Relaxed structures: NbW2Mo3

Films of NbW2Mo3 were cut with (010) or (100) faces. Each has the bulk's composition, and bare surfaces. Indices refer to the conventional cell of the ordered crystal (Cmmm). The in-plane lattice was held at the bulk's, and all atoms relaxed.

NbW2Mo3 (Cmmm), relaxed in r2SCAN+SOC:
{"group": "Cmmm", "cell": {"a": 4.503, "b": 9.556, "c": 4.481}, "sites": [["Mo", "2c", 0, 0.5, 0.5], ["Mo", "4j", 0, 0.1679, 0.5], ["Nb", "2a", 0, 0, 0], ["W", "4i", 0, 0.3314, 0]]}

The (010) surface of NbW2Mo3 (Cmmm), 9.5 Å film, relaxed in r2SCAN+SOC:
12
Lattice="4.481 0 0 0 4.5035 0 0 0 20.9451" pbc="T T F"
Mo 2.241 2.252 6.634
W 0 0 6.688
Mo 2.241 0 8.047
Nb 0 2.252 8.068
W 0 0 9.7
Mo 2.241 2.252 9.727
Mo 2.241 0 11.218
W 0 2.252 11.245
Nb 0 0 12.877
Mo 2.241 2.252 12.898
Mo 2.241 0 14.311
W 0 2.252 14.257

The (100) surface of NbW2Mo3 (Cmmm), 9.0 Å film, relaxed in r2SCAN:
24
Lattice="4.4813 0 0 0 9.5539 0 0 0 19.7151" pbc="T T F"
Nb 0 4.777 6.407
Mo 2.241 0 6.592
W 0 1.601 6.578
Mo 2.241 3.134 6.577
Mo 2.241 6.42 6.577
W 0 7.953 6.578
Mo 2.241 1.605 8.733
W 0 3.171 8.715
Mo 2.241 4.777 8.676
W 0 6.383 8.715
Mo 2.241 7.949 8.733
Nb 0 0 8.769
Nb 0 4.777 10.946
Mo 2.241 0 11.039
W 0 1.606 11
Mo 2.241 3.172 10.982
Mo 2.241 6.382 10.982
W 0 7.948 11
Mo 2.241 1.643 13.138
W 0 3.176 13.137
Mo 2.241 4.777 13.123
W 0 6.377 13.137
Mo 2.241 7.911 13.138
Nb 0 0 13.308

The (100) surface of NbW2Mo3 (Cmmm), 9.0 Å film, relaxed in PBEsol:
24
Lattice="4.4503 0 0 0 9.4954 0 0 0 19.7151" pbc="T T F"
Nb 0 4.748 6.435
Mo 2.225 0 6.614
W 0 1.59 6.594
Mo 2.225 3.118 6.603
Mo 2.225 6.378 6.603
W 0 7.906 6.594
Mo 2.225 1.592 8.743
W 0 3.155 8.724
Mo 2.225 4.748 8.688
W 0 6.341 8.724
Mo 2.225 7.903 8.743
Nb 0 0 8.772
Nb 0 4.748 10.943
Mo 2.225 0 11.027
W 0 1.593 10.991
Mo 2.225 3.156 10.972
Mo 2.225 6.34 10.972
W 0 7.902 10.991
Mo 2.225 1.63 13.112
W 0 3.158 13.121
Mo 2.225 4.748 13.101
W 0 6.338 13.121
Mo 2.225 7.865 13.112
Nb 0 0 13.28

The (100) surface of NbW2Mo3 (Cmmm), 9.0 Å film, relaxed in r2SCAN+SOC:
24
Lattice="4.481 0 0 0 9.5555 0 0 0 19.7151" pbc="T T F"
Nb 0 4.778 6.405
Mo 2.241 0 6.587
W 0 1.599 6.576
Mo 2.241 3.133 6.578
Mo 2.241 6.422 6.578
W 0 7.956 6.576
Mo 2.241 1.605 8.732
W 0 3.173 8.715
Mo 2.241 4.778 8.676
W 0 6.382 8.715
Mo 2.241 7.95 8.732
Nb 0 0 8.767
Nb 0 4.778 10.948
Mo 2.241 0 11.039
W 0 1.604 11.001
Mo 2.241 3.172 10.983
Mo 2.241 6.383 10.983
W 0 7.951 11.001
Mo 2.241 1.645 13.137
W 0 3.178 13.139
Mo 2.241 4.778 13.128
W 0 6.377 13.139
Mo 2.241 7.911 13.137
Nb 0 0 13.311
